Relaxed structures: V2CoNi2Si4

In V2CoNi2Si4, one Ni atom in 8 (next to 2 Si and 6 V) was replaced by Cu, Zn or Au. All runs used one cell of 36 atoms, in which the atoms and the lattice relaxed.

V2CoNi2Si4 (P3m1), spin-polarized, relaxed in HISS (doubtful):
{"group": "P3m1", "cell": {"a": 3.699, "c": 10.257}, "sites": [["Co", "1b", "1/3", "2/3", 0.6745], ["Ni", "1a", 0, 0, 0.9854], ["Ni", "1c", "2/3", "1/3", 0.3407], ["Si", "1a", 0, 0, 0.7564], ["Si", "1b", "1/3", "2/3", 0.8974], ["Si", "1c", "2/3", "1/3", 0.076], ["Si", "1c", "2/3", "1/3", 0.5964], ["V", "1a", 0, 0, 0.2312], ["V", "1b", "1/3", "2/3", 0.4421]]}

Cu substituting for Ni (next to 2 Si and 6 V) in V2CoNi2Si4 (P3m1), 1 in 8, spin-polarized, relaxed in PBEsol:
{"group": "P3m1", "cell": {"a": 7.492, "c": 9.809}, "sites": [["Co", "1b", "1/3", "2/3", 0.3281], ["Co", "3d", 0.3336, 0.1668, 0.333], ["Cu", "1a", 0, 0, 0.6528], ["Ni", "1c", "2/3", "1/3", 0.0059], ["Ni", "3d", 0.0298, 0.5149, 0.671], ["Ni", "3d", 0.1667, 0.3334, 0.0037], ["Si", "1a", 0, 0, 0.4197], ["Si", "1a", 0, 0, 0.9171], ["Si", "1b", "1/3", "2/3", 0.0945], ["Si", "1c", "2/3", "1/3", 0.246], ["Si", "3d", 0.0031, 0.5016, 0.4114], ["Si", "3d", 0.1659, 0.3317, 0.246], ["Si", "3d", 0.3337, 0.1668, 0.0971], ["Si", "3d", 0.5009, 0.0019, 0.9136], ["V", "1b", "1/3", "2/3", 0.5688], ["V", "1c", "2/3", "1/3", 0.751], ["V", "3d", 0.1616, 0.3232, 0.7578], ["V", "3d", 0.3714, 0.1857, 0.5717]]}

Cu substituting for Ni (next to 2 Si and 6 V) in V2CoNi2Si4 (P3m1), 1 in 8, spin-polarized, relaxed in r2SCAN (doubtful):
{"group": "P3m1", "cell": {"a": 7.441, "c": 10.118}, "sites": [["Co", "1b", "1/3", "2/3", 0.3305], ["Co", "3d", 0.3351, 0.1676, 0.3231], ["Cu", "1a", 0, 0, 0.6224], ["Ni", "1c", "2/3", "1/3", 0.0041], ["Ni", "3d", 0.028, 0.514, 0.6848], ["Ni", "3d", 0.1681, 0.3362, 0.0109], ["Si", "1a", 0, 0, 0.4015], ["Si", "1a", 0, 0, 0.9374], ["Si", "1b", "1/3", "2/3", 0.1006], ["Si", "1c", "2/3", "1/3", 0.2389], ["Si", "3d", 0, 0.5, 0.4043], ["Si", "3d", 0.0042, 0.5021, 0.9181], ["Si", "3d", 0.1667, 0.3335, 0.2436], ["Si", "3d", 0.3356, 0.1678, 0.0966], ["V", "1b", "1/3", "2/3", 0.5719], ["V", "1c", "2/3", "1/3", 0.757], ["V", "3d", 0.1508, 0.3017, 0.7641], ["V", "3d", 0.3809, 0.1905, 0.5664]]}

Zn substituting for Ni (next to 2 Si and 6 V) in V2CoNi2Si4 (P3m1), 1 in 8, spin-polarized, relaxed in PBEsol:
{"group": "P3m1", "cell": {"a": 7.347, "c": 10.277}, "sites": [["Co", "1b", "1/3", "2/3", 0.333], ["Co", "3d", 0.3332, 0.1666, 0.3195], ["Ni", "1c", "2/3", "1/3", 0.0071], ["Ni", "3d", 0.0328, 0.5164, 0.6925], ["Ni", "3d", 0.1691, 0.3381, 0.0113], ["Si", "1a", 0, 0, 0.389], ["Si", "1a", 0, 0, 0.9356], ["Si", "1b", "1/3", "2/3", 0.1029], ["Si", "1c", "2/3", "1/3", 0.2371], ["Si", "3d", 0.0048, 0.5024, 0.9155], ["Si", "3d", 0.1683, 0.3367, 0.2418], ["Si", "3d", 0.3351, 0.1675, 0.0973], ["Si", "3d", 0.5021, 0.0041, 0.4039], ["V", "1b", "1/3", "2/3", 0.5746], ["V", "1c", "2/3", "1/3", 0.768], ["V", "3d", 0.1461, 0.2923, 0.7663], ["V", "3d", 0.4188, 0.2094, 0.5664], ["Zn", "1a", 0, 0, 0.6092]]}

Zn substituting for Ni (next to 2 Si and 6 V) in V2CoNi2Si4 (P3m1), 1 in 8, spin-polarized, relaxed in r2SCAN (doubtful):
{"group": "P3m1", "cell": {"a": 7.383, "c": 10.371}, "sites": [["Co", "1b", "1/3", "2/3", 0.325], ["Co", "3d", 0.3331, 0.1666, 0.3189], ["Ni", "1c", "2/3", "1/3", 0.0104], ["Ni", "3d", 0.0295, 0.5148, 0.6973], ["Ni", "3d", 0.1682, 0.3364, 0.0135], ["Si", "1a", 0, 0, 0.386], ["Si", "1a", 0, 0, 0.9415], ["Si", "1b", "1/3", "2/3", 0.1009], ["Si", "1c", "2/3", "1/3", 0.2372], ["Si", "3d", 0.0029, 0.5014, 0.9209], ["Si", "3d", 0.1676, 0.3352, 0.2406], ["Si", "3d", 0.3354, 0.1677, 0.0981], ["Si", "3d", 0.5005, 0.001, 0.397], ["V", "1b", "1/3", "2/3", 0.5725], ["V", "1c", "2/3", "1/3", 0.7671], ["V", "3d", 0.1469, 0.2937, 0.7698], ["V", "3d", 0.4279, 0.2139, 0.5608], ["Zn", "1a", 0, 0, 0.6086]]}

Au substituting for Ni (next to 2 Si and 6 V) in V2CoNi2Si4 (P3m1), 1 in 8, spin-polarized, relaxed in PBEsol:
{"group": "P3m1", "cell": {"a": 7.342, "c": 10.406}, "sites": [["Au", "1a", 0, 0, 0.7245], ["Co", "1b", "1/3", "2/3", 0.329], ["Co", "3d", 0.3358, 0.1679, 0.3225], ["Ni", "1c", "2/3", "1/3", 0.0062], ["Ni", "3d", 0.1676, 0.3352, 0.0181], ["Ni", "3d", 0.5132, 0.0264, 0.6305], ["Si", "1a", 0, 0, 0.3916], ["Si", "1a", 0, 0, 0.9488], ["Si", "1b", "1/3", "2/3", 0.1069], ["Si", "1c", "2/3", "1/3", 0.2404], ["Si", "3d", 0.003, 0.5015, 0.9298], ["Si", "3d", 0.168, 0.336, 0.245], ["Si", "3d", 0.3359, 0.1679, 0.1019], ["Si", "3d", 0.5029, 0.0057, 0.4101], ["V", "1b", "1/3", "2/3", 0.5539], ["V", "1c", "2/3", "1/3", 0.7525], ["V", "3d", 0.2146, 0.4292, 0.7673], ["V", "3d", 0.3031, 0.1515, 0.5568]]}

Au substituting for Ni (next to 2 Si and 6 V) in V2CoNi2Si4 (P3m1), 1 in 8, spin-polarized, relaxed in r2SCAN (doubtful):
{"group": "P3m1", "cell": {"a": 7.376, "c": 10.511}, "sites": [["Au", "1a", 0, 0, 0.7257], ["Co", "1b", "1/3", "2/3", 0.3272], ["Co", "3d", 0.3354, 0.1677, 0.3194], ["Ni", "1c", "2/3", "1/3", 0.0103], ["Ni", "3d", 0.1674, 0.3349, 0.0201], ["Ni", "3d", 0.5098, 0.0195, 0.6262], ["Si", "1a", 0, 0, 0.3872], ["Si", "1a", 0, 0, 0.9502], ["Si", "1b", "1/3", "2/3", 0.1083], ["Si", "1c", "2/3", "1/3", 0.2404], ["Si", "3d", 0.0027, 0.5014, 0.9374], ["Si", "3d", 0.1681, 0.3362, 0.2447], ["Si", "3d", 0.3349, 0.1674, 0.1021], ["Si", "3d", 0.5027, 0.0054, 0.4055], ["V", "1b", "1/3", "2/3", 0.5508], ["V", "1c", "2/3", "1/3", 0.7538], ["V", "3d", 0.2182, 0.4365, 0.7725], ["V", "3d", 0.3023, 0.1511, 0.5541]]}
